Computed properties of La2Co3Ge (R-3m)

La2Co3Ge was built from La2Rh3Ge (R-3m) by replacing Rh by Co.

How was it computed?
The geometry is from r2SCAN (our DFT code, 500 eV cutoff) under symmetry constraints. Single-point runs followed with RPA@r2SCAN (VASP). Values from the hybrid HSE06 (our DFT code) and PBEsol (our DFT code) follow a separate relaxation.

Computing times, on virtual CPUs of a shared Intel Xeon server
Method | k-points | One run
r2SCAN (our DFT code) | 8×8×8 | 65 s on 1 CPU
PBEsol (our DFT code) | 8×8×8 | 54 s on 1 CPU
rSCAN (VASP) | 8×8×8 | not given
HSE06 (our DFT code) | 7×7×7 | 65 s on 4 CPUs
RPA@r2SCAN (VASP) | n/a | not given
PBEsol+DMFT (w2dynamics) | 10×10×10 | not given
One run is the wall time to compute the 6-atom cell from scratch, at fixed geometry with those k-points, plus any analysis of its bands, orbitals and charges, which differs between methods. The RPA's time for a cell covers about twenty starts of its program, on the primitive cell and several k-meshes, which count as one run. DMFT's k-points and times are for primitive cells, which can have fewer atoms, and one run covers its bands and all the iterations of its loop.

The properties listed below are for a state with no moment on Co. The RPA's numerical error is about 5 meV per atom in a crystal with a clear gap and 15 in one without, or at times three times that, so it doesn't resolve smaller differences. Its formation energies count from magnetic elements whose own energies can be 0.1 to 0.2 eV per atom off. HSE06 tends to make a metal's bands too wide and its moments too large, so a GGA is often nearer to measurement. The density of states is a broadened average over interpolated bands, and can be 20% or more from the value at the Fermi level itself.

Where are the atoms?
{"space_group": "R-3m (No. 166, hexagonal axes)", "abc_angstrom": [5.51, 5.51, 11.51], "angles": [90, 90, 120], "sites": [["Ge", "3a", 0, 0, 0], ["Co", "9d", 0, 0.5, 0.5], ["La", "6c", 0, 0, 0.3648]]}

What does the calculation predict?
Property | r2SCAN | HSE06 | PBEsol | RPA@r2SCAN
Formation energy (eV/atom) | −0.087 | 0.075 | −0.274 | −0.089
Volume per atom (Å³) | 16.81 | 16.71 | 16.27 | n/a
Bulk modulus (GPa) | n/a | n/a | 121 | n/a
Density of states at E_F (states/eV per atom) | 0.67 | 0.51 | 0.74 | n/a
Shear modulus (GPa) | n/a | n/a | 24 | n/a
Highest phonon at Γ (cm⁻¹) | 248 | 257 | 262 | n/a

It has no band gap in r2SCAN. It has none in HSE06 either. Dynamical mean-field theory (PBEsol+DMFT in w2dynamics; U = 7.3 eV and J = 0.88 eV on Co d; no 4f states) describes the paramagnet at 600 K. Such results depend on U and J. The paramagnet is a Fermi liquid. It has a mass enhancement of 1.4 and no large unscreened d moment.

What is known of its stability?
At 0 K, r2SCAN finds no imaginary vibration at the zone centre.